Relaxed structures: Ti3MoNi2

In Ti3MoNi2, a fraction x of the Mo atoms was replaced by Re. Every composition used one cell of 12 atoms with 2 of these sites, and the atoms and the lattice relaxed.

Ti3MoNi2 (P4/mmm), relaxed in SOGGA (VASP):
{"group": "P4/mmm", "cell": {"a": 3.082, "c": 8.688}, "sites": [["Mo", "1d", 0.5, 0.5, 0.5], ["Ni", "2h", 0.5, 0.5, 0.1544], ["Ti", "1a", 0, 0, 0], ["Ti", "2g", 0, 0, 0.329]]}

Ti3MoNi2 (P4/mmm), relaxed in optB88-vdW (VASP):
{"group": "P4/mmm", "cell": {"a": 3.122, "c": 8.784}, "sites": [["Mo", "1d", 0.5, 0.5, 0.5], ["Ni", "2h", 0.5, 0.5, 0.1539], ["Ti", "1a", 0, 0, 0], ["Ti", "2g", 0, 0, 0.3298]]}

Ti6ReMoNi4 (I4/mmm), relaxed in PBEsol (our DFT code):
{"group": "I4/mmm", "cell": {"a": 4.362, "c": 17.368}, "sites": [["Mo", "2a", 0, 0, 0], ["Ni", "4e", 0, 0, 0.173], ["Ni", "4e", 0, 0, 0.328], ["Re", "2b", 0, 0, 0.5], ["Ti", "4d", 0, 0.5, 0.25], ["Ti", "8g", 0, 0.5, 0.0848]]}

Ti6ReMoNi4 (I4/mmm), relaxed in SOGGA (VASP):
{"group": "I4/mmm", "cell": {"a": 4.351, "c": 17.331}, "sites": [["Mo", "2a", 0, 0, 0], ["Ni", "4e", 0, 0, 0.1728], ["Ni", "4e", 0, 0, 0.3282], ["Re", "2b", 0, 0, 0.5], ["Ti", "4d", 0, 0.5, 0.25], ["Ti", "8g", 0, 0.5, 0.0849]]}

Ti6ReMoNi4 (I4/mmm), relaxed in optB88-vdW (VASP):
{"group": "I4/mmm", "cell": {"a": 4.406, "c": 17.542}, "sites": [["Mo", "2a", 0, 0, 0], ["Ni", "4e", 0, 0, 0.1729], ["Ni", "4e", 0, 0, 0.3277], ["Re", "2b", 0, 0, 0.5], ["Ti", "4d", 0, 0.5, 0.25], ["Ti", "8g", 0, 0.5, 0.0846]]}

Ti6ReMoNi4 (I4/mmm), relaxed in r2SCAN+rVV10 (our DFT code):
{"group": "I4/mmm", "cell": {"a": 4.381, "c": 17.433}, "sites": [["Mo", "2a", 0, 0, 0], ["Ni", "4e", 0, 0, 0.1732], ["Ni", "4e", 0, 0, 0.3279], ["Re", "2b", 0, 0, 0.5], ["Ti", "4d", 0, 0.5, 0.25], ["Ti", "8g", 0, 0.5, 0.0849]]}

Ti6ReMoNi4 (I4/mmm), relaxed in HSE06 (our DFT code):
{"group": "I4/mmm", "cell": {"a": 4.394, "c": 17.45}, "sites": [["Mo", "2a", 0, 0, 0], ["Ni", "4e", 0, 0, 0.174], ["Ni", "4e", 0, 0, 0.3277], ["Re", "2b", 0, 0, 0.5], ["Ti", "4d", 0, 0.5, 0.25], ["Ti", "8g", 0, 0.5, 0.0841]]}

Ti3ReNi2 (P4/mmm), relaxed in PBEsol (our DFT code):
{"group": "P4/mmm", "cell": {"a": 3.073, "c": 8.702}, "sites": [["Ni", "2h", 0.5, 0.5, 0.1571], ["Re", "1d", 0.5, 0.5, 0.5], ["Ti", "1a", 0, 0, 0], ["Ti", "2g", 0, 0, 0.3306]]}

Ti3ReNi2 (P4/mmm), relaxed in optB88-vdW (VASP):
{"group": "P4/mmm", "cell": {"a": 3.101, "c": 8.803}, "sites": [["Ni", "2h", 0.5, 0.5, 0.1571], ["Re", "1d", 0.5, 0.5, 0.5], ["Ti", "1a", 0, 0, 0], ["Ti", "2g", 0, 0, 0.3309]]}

Ti3ReNi2 (P4/mmm), relaxed in HSE06 (our DFT code):
{"group": "P4/mmm", "cell": {"a": 3.099, "c": 8.687}, "sites": [["Ni", "2h", 0.5, 0.5, 0.1562], ["Re", "1d", 0.5, 0.5, 0.5], ["Ti", "1a", 0, 0, 0], ["Ti", "2g", 0, 0, 0.3307]]}
